Relaxed structures: Pd5Au2Cu

One point defect at a time was put into Pd5Au2Cu: Cu vacancy; Cu-on-Au antisite; Pd-on-Au antisite. The perfect cell has 32 atoms. Its lattice was held, and the atoms relaxed.

A neutral Cu vacancy in Pd5Au2Cu (I4/mmm), 32-atom cell, relaxed in r2SCAN:
{"group": "I4/mmm", "cell": {"a": 7.791, "c": 16.015}, "sites": [["Au", "8f", 0.25, 0.25, 0.25], ["Au", "8h", 0.2482, 0.2482, 0.5], ["Cu", "2a", 0, 0, 0], ["Cu", "4d", 0, 0.5, 0.25], ["Pd", "4c", 0, 0.5, 0], ["Pd", "4e", 0, 0, 0.2504], ["Pd", "16n", 0, 0.25, 0.3749], ["Pd", "16n", 0, 0.2501, 0.1247]]}

A neutral Cu vacancy in Pd5Au2Cu (I4/mmm), 32-atom cell, relaxed in PBEsol:
{"group": "I4/mmm", "cell": {"a": 7.734, "c": 15.837}, "sites": [["Au", "8f", 0.25, 0.25, 0.25], ["Au", "8h", 0.2478, 0.2478, 0.5], ["Cu", "2a", 0, 0, 0], ["Cu", "4d", 0, 0.5, 0.25], ["Pd", "4c", 0, 0.5, 0], ["Pd", "4e", 0, 0, 0.2503], ["Pd", "16n", 0, 0.2498, 0.3749], ["Pd", "16n", 0, 0.2501, 0.1245]]}

A neutral Cu-on-Au antisite in Pd5Au2Cu (I4/mmm), 32-atom cell, relaxed in r2SCAN:
{"group": "Fmmm", "cell": {"a": 11.018, "b": 11.018, "c": 16.015}, "sites": [["Au", "4b", 0, 0, 0.5], ["Au", "8e", 0.25, 0.25, 0], ["Au", "8f", 0.25, 0.25, 0.25], ["Au", "8i", 0, 0, 0.2496], ["Cu", "4a", 0, 0, 0], ["Cu", "8c", 0, 0.25, 0.25], ["Cu", "8g", 0.247, 0, 0], ["Pd", "8d", 0.25, 0, 0.25], ["Pd", "8h", 0, 0.2453, 0], ["Pd", "32p", 0.1237, 0.1225, 0.1224], ["Pd", "32p", 0.1251, 0.1257, 0.3752]]}

A neutral Cu-on-Au antisite in Pd5Au2Cu (I4/mmm), 32-atom cell, relaxed in PBEsol:
{"group": "Fmmm", "cell": {"a": 10.938, "b": 10.938, "c": 15.837}, "sites": [["Au", "4b", 0, 0, 0.5], ["Au", "8e", 0.25, 0.25, 0], ["Au", "8f", 0.25, 0.25, 0.25], ["Au", "8i", 0, 0, 0.2498], ["Cu", "4a", 0, 0, 0], ["Cu", "8c", 0, 0.25, 0.25], ["Cu", "8g", 0.2473, 0, 0], ["Pd", "8d", 0.25, 0, 0.25], ["Pd", "8h", 0, 0.2457, 0], ["Pd", "32p", 0.1237, 0.1227, 0.1227], ["Pd", "32p", 0.1251, 0.1257, 0.3752]]}

A neutral Pd-on-Au antisite in Pd5Au2Cu (I4/mmm), 32-atom cell, relaxed in r2SCAN:
{"group": "Fmmm", "cell": {"a": 11.018, "b": 11.018, "c": 16.015}, "sites": [["Au", "4b", 0, 0, 0.5], ["Au", "8e", 0.25, 0.25, 0], ["Au", "8f", 0.25, 0.25, 0.25], ["Au", "8i", 0, 0, 0.2498], ["Cu", "8c", 0, 0.25, 0.25], ["Cu", "8g", 0.2478, 0, 0], ["Pd", "4a", 0, 0, 0], ["Pd", "8d", 0.25, 0, 0.25], ["Pd", "8h", 0, 0.2478, 0], ["Pd", "32p", 0.1245, 0.1243, 0.1242], ["Pd", "32p", 0.1249, 0.1251, 0.3751]]}

A neutral Pd-on-Au antisite in Pd5Au2Cu (I4/mmm), 32-atom cell, relaxed in PBEsol:
{"group": "Fmmm", "cell": {"a": 10.938, "b": 10.938, "c": 15.837}, "sites": [["Au", "4b", 0, 0, 0.5], ["Au", "8e", 0.25, 0.25, 0], ["Au", "8f", 0.25, 0.25, 0.25], ["Au", "8i", 0, 0, 0.2498], ["Cu", "8c", 0, 0.25, 0.25], ["Cu", "8g", 0.2484, 0, 0], ["Pd", "4a", 0, 0, 0], ["Pd", "8d", 0.25, 0, 0.25], ["Pd", "8h", 0, 0.248, 0], ["Pd", "32p", 0.1245, 0.1243, 0.1241], ["Pd", "32p", 0.125, 0.1251, 0.3751]]}
